Relaxed structures: CaRh2Si2

In CaRh2Si2, every Si atom was replaced by P or Ge. Each began in the structure of CaRh2Si2, and the atoms and the lattice relaxed within its symmetry.

CaRh2Si2 (I4/mmm), relaxed in PBEsol (VASP):
{"group": "I4/mmm", "cell": {"a": 4.052, "c": 9.958}, "sites": [["Ca", "2a", 0, 0, 0], ["Rh", "4d", 0, 0.5, 0.25], ["Si", "4e", 0, 0, 0.3737]]}

CaRh2Si2 (I4/mmm), relaxed in LDA (Quantum ESPRESSO):
{"group": "I4/mmm", "cell": {"a": 4.02, "c": 9.862}, "sites": [["Ca", "2a", 0, 0, 0], ["Rh", "4d", 0, 0.5, 0.25], ["Si", "4e", 0, 0, 0.3741]]}

CaRh2P2 (I4/mmm), relaxed in PBEsol (VASP):
{"group": "I4/mmm", "cell": {"a": 3.981, "c": 9.653}, "sites": [["Ca", "2a", 0, 0, 0], ["P", "4e", 0, 0, 0.3842], ["Rh", "4d", 0, 0.5, 0.25]]}

CaRh2P2 (I4/mmm), relaxed in LDA (Quantum ESPRESSO):
{"group": "I4/mmm", "cell": {"a": 3.951, "c": 9.582}, "sites": [["Ca", "2a", 0, 0, 0], ["P", "4e", 0, 0, 0.3845], ["Rh", "4d", 0, 0.5, 0.25]]}

CaRh2Ge2 (I4/mmm), relaxed in PBEsol (VASP):
{"group": "I4/mmm", "cell": {"a": 4.119, "c": 10.348}, "sites": [["Ca", "2a", 0, 0, 0], ["Ge", "4e", 0, 0, 0.3745], ["Rh", "4d", 0, 0.5, 0.25]]}

CaRh2Ge2 (I4/mmm), relaxed in LDA (Quantum ESPRESSO):
{"group": "I4/mmm", "cell": {"a": 4.081, "c": 10.24}, "sites": [["Ca", "2a", 0, 0, 0], ["Ge", "4e", 0, 0, 0.3751], ["Rh", "4d", 0, 0.5, 0.25]]}

CaRh2Ge2 (I4/mmm), held on the lattice of CaRh2Si2, relaxed in PBEsol (VASP):
{"group": "I4/mmm", "cell": {"a": 4.052, "c": 9.958}, "sites": [["Ca", "2a", 0, 0, 0], ["Ge", "4e", 0, 0, 0.3774], ["Rh", "4d", 0, 0.5, 0.25]]}

CaRh2Ge2 (I4/mmm), held on the lattice of CaRh2Si2, relaxed in LDA (Quantum ESPRESSO):
{"group": "I4/mmm", "cell": {"a": 4.02, "c": 9.862}, "sites": [["Ca", "2a", 0, 0, 0], ["Ge", "4e", 0, 0, 0.3777], ["Rh", "4d", 0, 0.5, 0.25]]}
